Relaxed structures: BeHg3Zn2Te6

In BeHg3Zn2Te6, one Te atom in 18 (next to 1 Hg and 3 Zn) was replaced by Cl or Bi. All runs used one cell of 36 atoms, in which the atoms and the lattice relaxed.

BeHg3Zn2Te6 (Cm), relaxed in HSE06:
{"group": "Cm", "cell": {"a": 16.381, "b": 4.404, "c": 10.652, "beta": 105.7}, "sites": [["Be", "2a", 0.2796, 0, 0.0567], ["Hg", "2a", 0.1147, 0.5, 0.7336], ["Hg", "2a", 0.2226, 0, 0.4318], ["Hg", "2a", 0.4399, 0.5, 0.381], ["Te", "2a", 0.0974, 0, 0.5666], ["Te", "2a", 0.1573, 0, 0.159], ["Te", "2a", 0.2698, 0.5, 0.9307], ["Te", "2a", 0.3243, 0.5, 0.5326], ["Te", "2a", 0.423, 0, 0.2102], ["Te", "2a", 0.4793, 0, 0.8514], ["Zn", "2a", 0.0568, 0.5, 0.1032], ["Zn", "2a", 0.3853, 0.5, 0.7932]]}

Cl substituting for Te (next to 1 Hg and 3 Zn) in BeHg3Zn2Te6 (Cm), 1 in 18, relaxed in r2SCAN:
36
Lattice="-8.1652 -6.6079 -0.0532 8.1652 -6.6079 0.0532 -2.8086 0 10.2954" pbc="T T T"
Be 4.402 -8.811 0.609
Be -3.767 -6.591 0.569
Be 4.398 -4.423 0.622
Zn 0.621 -2.203 1.016
Zn 0.6 -11.005 1.069
Zn 0.6 -6.617 1.069
Te 2.088 -8.811 1.643
Te -6.097 -6.608 1.564
Te 2.068 -4.405 1.617
Te -1.837 -2.203 2.103
Te -1.883 -10.971 2.156
Te -1.883 -6.65 2.156
Hg 6.106 -6.597 3.905
Hg -2.059 -4.417 3.852
Hg -2.175 -8.811 3.984
Hg 2.352 -8.811 4.449
Hg -5.755 -6.538 4.414
Hg 2.41 -4.475 4.467
Te -4.489 -8.811 5.543
Te -4.347 -4.337 5.515
Te 3.818 -6.676 5.568
Te -0.071 -8.811 5.841
Te -8.239 -6.544 5.78
Te -0.074 -4.47 5.833
Hg 0.4 -2.203 7.331
Hg -0.126 -10.98 7.606
Hg -0.126 -6.641 7.606
Zn -4.08 -4.392 8.147
Zn -4.031 -8.811 8.174
Zn 4.086 -6.622 8.2
Te -2.721 -11.048 8.788
Te -2.721 -6.573 8.788
Cl -2.881 -2.203 8.868
Te -6.308 -8.811 9.633
Te 1.84 -6.63 9.622
Te -6.325 -4.383 9.568

Cl substituting for Te (next to 1 Hg and 3 Zn) in BeHg3Zn2Te6 (Cm), 1 in 18, relaxed in PBEsol:
36
Lattice="-8.09 -6.5564 -0.0514 8.09 -6.5564 0.0514 -2.7843 0 10.1814" pbc="T T T"
Be 4.348 -8.742 0.598
Be -3.736 -6.532 0.558
Be 4.354 -4.395 0.609
Zn 0.624 -2.185 0.998
Zn 0.593 -10.917 1.068
Zn 0.593 -6.567 1.068
Te -6.038 -6.552 1.549
Te 2.064 -8.742 1.624
Te 2.052 -4.376 1.6
Te -1.87 -10.882 2.138
Te -1.87 -6.601 2.138
Te -1.821 -2.185 2.071
Hg -2.029 -4.372 3.805
Hg -2.147 -8.742 3.946
Hg 6.061 -6.555 3.856
Hg 2.34 -8.742 4.401
Hg -5.697 -6.484 4.363
Hg 2.393 -4.443 4.414
Te -4.303 -4.305 5.442
Te -4.457 -8.742 5.475
Te 3.787 -6.623 5.494
Te -8.156 -6.481 5.716
Te -0.064 -8.742 5.783
Te -0.066 -4.446 5.767
Hg 0.429 -2.185 7.228
Hg -0.146 -10.893 7.533
Hg -0.146 -6.591 7.533
Zn -4.005 -8.742 8.087
Zn 4.053 -6.6 8.112
Zn -4.037 -4.328 8.061
Te -2.71 -10.967 8.692
Te -2.71 -6.517 8.692
Cl -2.861 -2.185 8.75
Te -6.256 -8.742 9.543
Te 1.815 -6.581 9.522
Te -6.275 -4.346 9.47

Cl substituting for Te (next to 1 Hg and 3 Zn) in BeHg3Zn2Te6 (Cm), 1 in 18, relaxed in HSE06:
36
Lattice="-8.1803 -6.6298 -0.0438 8.1803 -6.6298 0.0438 -2.8256 0 10.2743" pbc="T T T"
Be 4.396 -8.84 0.613
Be -3.776 -6.608 0.572
Be 4.405 -4.441 0.616
Zn 0.628 -2.21 1.017
Zn 0.613 -11.043 1.071
Zn 0.613 -6.636 1.071
Te -6.089 -6.634 1.571
Te 2.092 -4.416 1.614
Te 2.102 -8.84 1.657
Te -1.856 -2.21 2.101
Te -1.892 -11.029 2.159
Te -1.892 -6.65 2.159
Hg -2.147 -8.84 3.941
Hg 6.113 -6.639 3.899
Hg -2.068 -4.411 3.855
Hg -5.769 -6.574 4.416
Hg 2.36 -8.84 4.464
Hg 2.411 -4.476 4.46
Te -4.473 -8.84 5.495
Te 3.812 -6.685 5.529
Te -4.369 -4.364 5.485
Te -0.073 -8.84 5.833
Te -8.248 -6.572 5.779
Te -0.067 -4.477 5.823
Hg 0.38 -2.21 7.312
Hg -0.144 -11.021 7.579
Hg -0.144 -6.658 7.579
Zn -4.113 -4.404 8.136
Zn -4.05 -8.84 8.151
Zn 4.068 -6.646 8.18
Te -2.729 -11.088 8.761
Te -2.729 -6.591 8.761
Cl -2.927 -2.21 8.854
Te -6.339 -8.84 9.613
Te 1.808 -6.654 9.609
Te -6.373 -4.396 9.565

Bi substituting for Te (next to 1 Hg and 3 Zn) in BeHg3Zn2Te6 (Cm), 1 in 18, relaxed in r2SCAN:
36
Lattice="-8.1921 -6.5718 0.029 8.1921 -6.5718 -0.029 -2.9209 0 10.3233" pbc="T T T"
Be 4.43 -4.359 0.544
Be 4.41 -8.762 0.581
Be -3.762 -6.594 0.573
Zn 0.633 -10.952 1.05
Zn 0.633 -6.573 1.05
Zn 0.58 -2.191 1.11
Te 2.104 -8.762 1.642
Te -6.08 -6.58 1.624
Te 2.112 -4.373 1.595
Te -1.845 -10.953 2.168
Te -1.845 -6.572 2.168
Te -1.897 -2.191 2.232
Hg -2.076 -8.762 3.949
Hg 6.136 -6.538 3.956
Hg -2.056 -4.415 3.985
Hg 2.435 -8.762 4.442
Hg -5.779 -6.548 4.389
Hg 2.413 -4.405 4.36
Te -4.415 -8.762 5.503
Te 3.79 -6.55 5.515
Te -4.402 -4.402 5.544
Te -0.015 -8.762 5.844
Te 0.027 -4.322 5.834
Te -8.165 -6.631 5.863
Hg -0.281 -11.002 7.525
Hg -0.281 -6.523 7.525
Hg -0.503 -2.191 7.679
Zn -4.198 -8.762 8.176
Zn 3.951 -6.509 8.181
Zn -4.241 -4.444 8.21
Te -2.816 -10.932 8.789
Te -2.816 -6.593 8.789
Bi -2.978 -2.191 8.863
Te -6.461 -8.762 9.574
Te 1.678 -6.551 9.587
Te -6.515 -4.402 9.616

Bi substituting for Te (next to 1 Hg and 3 Zn) in BeHg3Zn2Te6 (Cm), 1 in 18, relaxed in PBEsol:
36
Lattice="-8.1147 -6.517 0.0264 8.1147 -6.517 -0.0264 -2.8904 0 10.2147" pbc="T T T"
Be 4.38 -4.325 0.542
Be 4.364 -8.689 0.57
Be -3.735 -6.536 0.568
Zn 0.628 -10.859 1.045
Zn 0.628 -6.519 1.045
Zn 0.574 -2.172 1.098
Te 2.087 -8.689 1.627
Te -6.023 -6.526 1.6
Te 2.091 -4.336 1.574
Te -1.831 -10.864 2.143
Te -1.831 -6.515 2.143
Te -1.88 -2.172 2.204
Hg -2.049 -8.689 3.901
Hg 6.078 -6.489 3.912
Hg -2.037 -4.373 3.938
Hg -5.719 -6.493 4.341
Hg 2.395 -4.369 4.315
Hg 2.42 -8.689 4.4
Te -4.373 -8.689 5.44
Te 3.757 -6.495 5.46
Te -4.358 -4.367 5.486
Te -0.011 -8.689 5.782
Te -8.085 -6.577 5.8
Te 0.029 -4.285 5.774
Hg -0.277 -10.908 7.447
Hg -0.277 -6.47 7.447
Hg -0.456 -2.172 7.594
Zn -4.159 -8.689 8.088
Zn 3.907 -6.453 8.103
Zn -4.208 -4.409 8.129
Te -2.788 -10.84 8.693
Te -2.788 -6.538 8.693
Bi -2.936 -2.172 8.753
Te -6.399 -8.689 9.486
Te 1.655 -6.497 9.498
Te -6.46 -4.364 9.524

Bi substituting for Te (next to 1 Hg and 3 Zn) in BeHg3Zn2Te6 (Cm), 1 in 18, relaxed in HSE06:
36
Lattice="-8.2068 -6.5864 0.0272 8.2068 -6.5864 -0.0272 -2.9239 0 10.3001" pbc="T T T"
Be 4.41 -8.782 0.582
Be -3.781 -6.607 0.584
Be 4.426 -4.371 0.557
Zn 0.638 -10.977 1.05
Zn 0.638 -6.587 1.05
Zn 0.598 -2.195 1.097
Te 2.12 -8.782 1.649
Te -6.078 -6.592 1.642
Te 2.129 -4.385 1.614
Te -1.865 -10.977 2.164
Te -1.865 -6.587 2.164
Te -1.906 -2.195 2.21
Hg -2.08 -8.782 3.93
Hg 6.146 -6.562 3.926
Hg -2.061 -4.415 3.954
Hg 2.421 -8.782 4.45
Hg -5.797 -6.568 4.415
Hg 2.409 -4.409 4.388
Te -4.421 -8.782 5.476
Te 3.797 -6.574 5.477
Te -4.409 -4.404 5.504
Te -0.029 -8.782 5.831
Te -8.199 -6.631 5.845
Te 0.008 -4.346 5.818
Hg -0.268 -11.018 7.513
Hg -0.268 -6.546 7.513
Hg -0.447 -2.195 7.642
Zn -4.205 -8.782 8.162
Zn 3.957 -6.529 8.164
Zn -4.249 -4.448 8.191
Te -2.81 -10.959 8.759
Te -2.81 -6.604 8.759
Bi -2.939 -2.195 8.802
Te -6.478 -8.782 9.572
Te 1.674 -6.565 9.578
Te -6.533 -4.412 9.605
